Relaxed structures: Co3GaN

In Co3GaN, every Co atom was replaced by Cr, Fe or Cd. Each began in the structure of Co3GaN, and the atoms and the lattice relaxed within its symmetry.

Cr3GaN (Pm-3m), held on the lattice of Co3GaN, spin-polarized, relaxed in PBEsol (VASP):
{"group": "Pm-3m", "cell": {"a": 3.696}, "sites": [["Cr", "3c", 0, 0.5, 0.5], ["Ga", "1a", 0, 0, 0], ["N", "1b", 0.5, 0.5, 0.5]]}
